AlClBrI (P21/m)

AlClBrI was built from BClBrI (P21/m) by replacing B by Al.

HSE06+D3: hybrid DFT (VASP), gave the structure
r2SCAN+D3(BJ): meta-GGA DFT (our DFT code), relaxed for itself
PET-MAD-S 1.6+D3(BJ): machine-learned potential, relaxed for itself

Computing times, on virtual CPUs of a shared AMD EPYC server
Method | k-points | One run
HSE06+D3 (VASP) | 2×2×2 | not given
r2SCAN+D3(BJ) (our DFT code) | 6×5×6 | 1.7 min on 1 CPU
SCAN (GPAW) | 6×5×6 | not given
HSE06+BSE (VASP) | 4×3×4 | not given
PET-MAD-S 1.6+D3(BJ) | n/a | under 1 s on 1 CPU
One run is the wall time to compute the 8-atom cell from scratch, at fixed geometry with those k-points, plus any analysis of its bands, orbitals and charges, which differs between methods. Semilocal runs correct the energies, forces and stresses of HSE06+D3 (VASP) for a coarse k-mesh, and a single run's time leaves them out. The time of a method with +BSE in its name includes its semilocal bands and screening, but not the run whose gap it borrows.

Spin-orbit coupling is left out of the properties listed below, though the crystal holds I. The formation energy's elemental references include the Br2 molecule and the I2 molecule. HSE06+D3 (VASP): In tests on layered crystals, this functional mostly had a layer's own lattice within 1%, but put the layers 2 to 3% too far apart. The HSE06+D3 k-mesh is coarse, which can put its gap about 0.1 eV off.

data_AlClBrI
_symmetry_space_group_name_H-M 'P21/m'
_symmetry_Int_Tables_number 11
_cell_length_a 6.947
_cell_length_b 7.247
_cell_length_c 7.297
_cell_angle_alpha 90
_cell_angle_beta 117.94
_cell_angle_gamma 90
loop_
_atom_site_label
_atom_site_fract_x
_atom_site_fract_y
_atom_site_fract_z
Al1 0.3666 0.75 0.1598
Cl1 0.6256 0.25 0.1221
Br1 0.0442 0.75 0.1557
I1 0.2954 0.25 0.5142

Property | Method and value
Band gap (eV) | HSE06+D3 gives 4.64, r2SCAN+D3(BJ) gives 3.92
Formation energy (eV/atom) | r2SCAN+D3(BJ) gives −1.274, PET-MAD-S 1.6+D3(BJ) gives −1.280
Volume per atom (Å³) | HSE06+D3 gives 40.57, r2SCAN+D3(BJ) gives 35.92, PET-MAD-S 1.6+D3(BJ) gives 35.13
Harmonic-mean electron mass (m_e) | r2SCAN+D3(BJ) gives 0.496

In HSE06+D3 the gap is indirect. Local-orbital LDA in the program CP2K has no result, as its relaxation didn't settle in 14 steps. Excitons were added by the Bethe-Salpeter equation (HSE06+BSE, in VASP), on r2SCAN bands moved rigidly to the gap of HSE06+D3. In tests, such excitons' binding energies lay 10 to 90% above those of published calculations. The ions are held still. In a polar crystal their screening weakens the real binding, at times severalfold if it is well under 1 eV. The equation's k-mesh and limited bands can put its refractive index 5% off, or 10% near the absorption edge. HSE06's gap is often 1 to 3 eV too narrow in a wide-gap crystal, and about 1 eV in a thin film, which puts the excitons too low by as much, and an index up to 15% too high. In HSE06+BSE, the lowest direct exciton's binding energy is 1.75 eV, the lowest bright exciton's energy is 3.53 eV and the mean refractive index at 589 nm is 1.87. The binding energy counts from the smallest direct gap, and that exciton is dark or weak.

At 0 K, HSE06+D3 finds a vibration that is very soft or unstable, though r2SCAN+D3(BJ) finds no imaginary vibration at the zone centre.